Relaxed structures: La2AsBi

In La2AsBi, a fraction x of the Bi atoms was replaced by Sb. Every composition used one cell of 12 atoms with 3 of these sites, and the atoms and the lattice relaxed.

La2AsBi (C2/m), relaxed in PBEsol (VASP):
{"group": "C2/m", "cell": {"a": 6.344, "b": 6.338, "c": 6.352, "beta": 90.06}, "sites": [["As", "2a", 0, 0, 0], ["Bi", "2d", 0, 0.5, 0.5], ["La", "2b", 0, 0.5, 0], ["La", "2c", 0, 0, 0.5]]}

La2AsSb (C2/m), relaxed in PBEsol (VASP):
{"group": "C2/m", "cell": {"a": 6.289, "b": 6.283, "c": 6.297, "beta": 90.07}, "sites": [["As", "2a", 0, 0, 0], ["La", "2b", 0, 0.5, 0], ["La", "2c", 0, 0, 0.5], ["Sb", "2d", 0, 0.5, 0.5]]}
